Orthorhombic Hf2ZrNi3Ga3 from first principles

This crystal was derived from HfNiGa (P-62m) by replacing 33.3% of the Hf by Zr in an ordered pattern.

How was it computed?
The geometry is from r2SCAN (VASP, 450 eV cutoff) under symmetry constraints. Single-point runs followed with LDA (GPAW). Values from PBEsol (VASP) and the machine-learned potential PET-OMat-S follow a separate relaxation.

Computing times, on virtual CPUs of a shared Intel Xeon server
Method | k-points | One run
r2SCAN (VASP) | 6×6×10 | not given
r2SCAN (GPAW) | 6×6×10 | 4.6 min on 8 CPUs
PBEsol (VASP) | 6×6×10 | not given
LDA (GPAW) | 6×6×10 | 4 min on 4 CPUs
MS-B86bl (VASP) | 6×6×10 | not given
PET-OMat-S | n/a | under 1 s on 1 CPU
One run is the wall time to compute the 9-atom cell from scratch, at fixed geometry with those k-points, plus any analysis of its bands, orbitals and charges, which differs between methods.

The properties listed below are for a state with no moment on Ni. The density of states is a broadened average over interpolated bands, and can be 20% or more from the value at the Fermi level itself.

Where are the atoms?
data_Hf2ZrNi3Ga3
_symmetry_space_group_name_H-M 'Amm2'
_symmetry_Int_Tables_number 38
_cell_length_a 3.396
_cell_length_b 11.857
_cell_length_c 6.811
_cell_angle_alpha 90
_cell_angle_beta 90
_cell_angle_gamma 90
loop_
_atom_site_label
_atom_site_fract_x
_atom_site_fract_y
_atom_site_fract_z
Ni1 0 0 0.9984
Ni2 0.5 0.3318 0.0007
Ga1 0.5 0 0.7406
Ga2 0.5 0.1304 0.1294
Zr1 0 0 0.4032
Hf1 0 0.2988 0.2988

What is known of its stability?
At 0 K, PET-OMat-S finds it unstable, with imaginary vibration in a supercell of 18 atoms (down to 72i cm⁻¹).

What does the calculation predict?
Property | r2SCAN | PBEsol | PET-OMat-S | LDA
Formation energy (eV/atom) | −0.689 | −0.693 | −0.639 | n/a
Volume per atom (Å³) | 15.24 | 15.01 | 15.57 | n/a
Bulk modulus (GPa) | n/a | n/a | 142 | n/a
Density of states within 0.4 eV of E_F (states/eV per atom) | 0.38 | 0.44 | n/a | 0.45

It has no band gap in r2SCAN.